Relaxed structures: Cs2ZnSeSO6

The S and Se atoms of Cs2ZnSeSO6 were arranged in different patterns on the sites that they share. All patterns used one cell of 22 atoms with 4 of these sites, and the atoms and the lattice relaxed.

Cs2ZnSeSO6 (R3m), relaxed in PBEsol (VASP):
{"group": "R3m", "cell": {"a": 5.528, "c": 21.005}, "sites": [["Cs", "3a", 0, 0, 0.207], ["Cs", "3a", 0, 0, 0.7989], ["O", "9b", 0.0102, 0.5051, 0.2682], ["O", "9b", 0.1846, 0.3691, 0.0628], ["S", "3a", 0, 0, 0.3666], ["Se", "3a", 0, 0, 0.6375], ["Zn", "3a", 0, 0, 0.9972]]}

Cs2ZnSeSO6 (R-3m), R-3m order with 0% unlike pairs, relaxed in PBEsol (VASP):
{"group": "R-3m", "cell": {"a": 5.522, "c": 41.961}, "sites": [["Cs", "6c", 0, 0, 0.1034], ["Cs", "6c", 0, 0, 0.3994], ["O", "18h", 0.009, 0.5045, 0.3662], ["O", "18h", 0.0356, 0.5178, 0.8644], ["S", "6c", 0, 0, 0.1828], ["Se", "6c", 0, 0, 0.3182], ["Zn", "3a", 0, 0, 0], ["Zn", "3b", 0, 0, 0.5]]}
